Trigonal PtCo3SiS2 from first principles

This crystal was derived from PtCo3SnS2 (R-3m; itself made from Co3Sn2S2 by substitution) by replacing Sn by Si.

How was it computed?
We optimised the atoms and lattice with plane-wave PBEsol in VASP, keeping the symmetry. We then ran LDA (GPAW) on the result. For comparison we relaxed it with the machine-learned potential MACE-MPA-0.

Computing times, on virtual CPUs of a shared server
Method | k-points | One run
PBEsol (VASP) | 9×9×9 | not given
LDA (GPAW) | 9×9×9 | 6.5 min on 6 CPUs
MACE-MPA-0 | n/a | under 1 s on 1 CPU
One run is the wall time to compute the 7-atom cell from scratch, at fixed geometry with those k-points, plus any analysis of its bands, orbitals and charges, which differs between methods.

A machine-learned potential finds that this structure, once disturbed, distorts and gains at least 47 meV per atom. The density of states is a broadened average over interpolated bands, and can be 20% or more from the value at the Fermi level itself. The formation energy's elemental references include the S8 molecule. Bulk PtCo3SiS2 was computed with parallel spins. At its relaxed geometry under PBEsol, one antiparallel start ends about 20 meV per magnetic atom higher, and no other order was tried.

Where are the atoms?
The crystal is trigonal, R-3m (No. 166, hexagonal axes), with a = 4.852 Å, c = 13.444 Å. Its sites are S 6c (0, 0, 0.2875); Co 9d (0, 1/2, 1/2); Si 3b (0, 0, 1/2); Pt 3a (0, 0, 0).

What does the calculation predict?
Property | PBEsol | MACE-MPA-0 | LDA
Formation energy (eV/atom) | −0.146 | −0.120 | n/a
Spin moment per atom (μB) | 0.36 | n/a | 0.23
Volume per atom (Å³) | 13.05 | 13.62 | n/a
Bulk modulus (GPa) | n/a | 114 | n/a
Density of states at E_F (states/eV per atom) | 0.81 | n/a | 1.09

It has no band gap in PBEsol, and the states at the Fermi level are mainly Co d.

What is known of its stability?
At 0 K, MACE-MPA-0 finds it unstable, with imaginary vibration at the zone centre (down to 113i cm⁻¹).